Tetragonal KNaZn2Bi2 from first principles

KNaZn2Bi2 was modelled from KNaMg2Bi2 (P4mm) by replacing Mg by Zn.

Method
r2SCAN: meta-GGA DFT (our DFT code), gave the structure
PBEsol: plane-wave DFT (our DFT code), relaxed for itself
PET-MAD-S 1.6: machine-learned potential, relaxed for itself
AM05: plane-wave DFT (VASP), relaxed for itself

Computing times, on virtual CPUs of a shared AMD EPYC server
Method | k-points | One run
r2SCAN (our DFT code) | 9×9×5 | 65 s on 1 CPU
PBEsol (our DFT code) | 9×9×5 | 43 s on 1 CPU
AM05 (VASP) | 9×9×5 | not given
r2SCAN+SOC (our DFT code) | 9×9×5 | 58 s on 2 CPUs
HSE06 (our DFT code) | 9×9×5 | 50 s on 8 CPUs
PET-MAD-S 1.6 | n/a | under 1 s on 1 CPU
One run is the wall time to compute the 6-atom cell from scratch, at fixed geometry with those k-points, plus any analysis of its bands, orbitals and charges, which differs between methods.

Structure
The crystal is tetragonal (P4mm). Its primitive cell in fractional coordinates:
a, b, c = 4.617, 4.617, 8.151 Å; α, β, γ = 90°, 90°, 90°
Na 0.5 0.5 0.3427
Zn 0.5 0 0.6382
Zn 0 0.5 0.6382
K 0 0 0.9883
Bi 0 0 0.4273
Bi 0.5 0.5 0.8407

Properties
Formation energy (eV/atom): r2SCAN gives −0.300, PBEsol gives −0.207, PET-MAD-S 1.6 gives −0.324, AM05 gives −0.180
Volume per atom (Å³): r2SCAN gives 28.95, PBEsol gives 28.18, PET-MAD-S 1.6 gives 28.95, AM05 gives 28.97
Bulk modulus (GPa): PET-MAD-S 1.6 gives 17
Highest TO phonon at Γ (cm⁻¹): r2SCAN gives 167, PBEsol gives 163, PET-MAD-S 1.6 gives 164

It has no band gap in r2SCAN. It has none in HSE06 either. OFR2 in the program VASP has no result, as it failed a test of convergence.

Stability
At 0 K, r2SCAN finds a vibration that is very soft or unstable.